Relaxed structures: Na3Sr3AsSb2

In Na3Sr3AsSb2, a fraction x of the Sr atoms was replaced by Ca. Every composition used one cell of 9 atoms with 3 of these sites, and the atoms and the lattice relaxed.

Na3Sr3AsSb2 (P-62m), relaxed in PBEsol+D3(BJ) (VASP):
{"group": "P-62m", "cell": {"a": 7.908, "c": 4.672}, "sites": [["As", "1b", 0, 0, 0.5], ["Na", "3f", 0, 0.2336, 0], ["Sb", "2c", "1/3", "2/3", 0], ["Sr", "3g", 0, 0.5955, 0.5]]}

Na3Sr2CaAsSb2 (Amm2), relaxed in PBEsol (our DFT code):
{"group": "Amm2", "cell": {"a": 4.68, "b": 13.691, "c": 8.038}, "sites": [["As", "2b", 0.5, 0, 0.9913], ["Ca", "2b", 0.5, 0, 0.6016], ["Na", "2a", 0, 0, 0.2323], ["Na", "4d", 0, 0.117, 0.881], ["Sb", "4d", 0, 0.162, 0.5026], ["Sr", "4e", 0.5, 0.2024, 0.2038]]}

Na3Sr2CaAsSb2 (Amm2), relaxed in r2SCAN (our DFT code):
{"group": "Amm2", "cell": {"a": 4.717, "b": 13.831, "c": 8.11}, "sites": [["As", "2b", 0.5, 0, 0.991], ["Ca", "2b", 0.5, 0, 0.6029], ["Na", "2a", 0, 0, 0.2325], ["Na", "4d", 0, 0.1166, 0.8809], ["Sb", "4d", 0, 0.162, 0.5026], ["Sr", "4e", 0.5, 0.2019, 0.2033]]}

Na3Sr2CaAsSb2 (Amm2), relaxed in PBEsol+D3(BJ) (VASP):
{"group": "Amm2", "cell": {"a": 4.615, "b": 13.415, "c": 7.898}, "sites": [["As", "2b", 0.5, 0, 0.9912], ["Ca", "2b", 0.5, 0, 0.6002], ["Na", "2a", 0, 0, 0.2306], ["Na", "4d", 0, 0.1171, 0.8815], ["Sb", "4d", 0, 0.1617, 0.5027], ["Sr", "4e", 0.5, 0.2031, 0.2048]]}

Na3Sr2CaAsSb2 (Amm2), relaxed in r2SCAN+SOC (our DFT code):
{"group": "Amm2", "cell": {"a": 4.717, "b": 13.83, "c": 8.109}, "sites": [["As", "2b", 0.5, 0, 0.991], ["Ca", "2b", 0.5, 0, 0.603], ["Na", "2a", 0, 0, 0.2325], ["Na", "4d", 0, 0.1166, 0.8809], ["Sb", "4d", 0, 0.162, 0.5026], ["Sr", "4e", 0.5, 0.2019, 0.2033]]}

Na3SrCa2AsSb2 (Amm2), relaxed in PBEsol (our DFT code):
{"group": "Amm2", "cell": {"a": 4.621, "b": 13.786, "c": 7.818}, "sites": [["As", "2b", 0.5, 0, 0.9913], ["Ca", "4e", 0.5, 0.2005, 0.801], ["Na", "2a", 0, 0, 0.7635], ["Na", "4d", 0, 0.1171, 0.1153], ["Sb", "4d", 0, 0.1711, 0.5025], ["Sr", "2b", 0.5, 0, 0.4076]]}

Na3SrCa2AsSb2 (Amm2), relaxed in r2SCAN (our DFT code):
{"group": "Amm2", "cell": {"a": 4.655, "b": 13.903, "c": 7.892}, "sites": [["As", "2b", 0.5, 0, 0.9909], ["Ca", "4e", 0.5, 0.1998, 0.8016], ["Na", "2a", 0, 0, 0.764], ["Na", "4d", 0, 0.1171, 0.115], ["Sb", "4d", 0, 0.1712, 0.5025], ["Sr", "2b", 0.5, 0, 0.4066]]}

Na3SrCa2AsSb2 (Amm2), relaxed in PBEsol+D3(BJ) (VASP):
{"group": "Amm2", "cell": {"a": 4.556, "b": 13.545, "c": 7.659}, "sites": [["As", "2b", 0.5, 0, 0.0089], ["Ca", "4e", 0.5, 0.2013, 0.1996], ["Na", "2a", 0, 0, 0.2368], ["Na", "4d", 0, 0.1164, 0.8849], ["Sb", "4d", 0, 0.1714, 0.4973], ["Sr", "2b", 0.5, 0, 0.5908]]}

Na3Ca3AsSb2 (P-62m), relaxed in PBEsol+D3(BJ) (VASP):
{"group": "P-62m", "cell": {"a": 7.664, "c": 4.492}, "sites": [["As", "1b", 0, 0, 0.5], ["Ca", "3g", 0, 0.5963, 0.5], ["Na", "3f", 0, 0.2343, 0], ["Sb", "2c", "1/3", "2/3", 0]]}

Na3Ca3AsSb2 (P-62m), relaxed in r2SCAN+SOC (our DFT code):
{"group": "P-62m", "cell": {"a": 7.874, "c": 4.589}, "sites": [["As", "1b", 0, 0, 0.5], ["Ca", "3g", 0, 0.5993, 0.5], ["Na", "3f", 0, 0.2347, 0], ["Sb", "2c", "1/3", "2/3", 0]]}
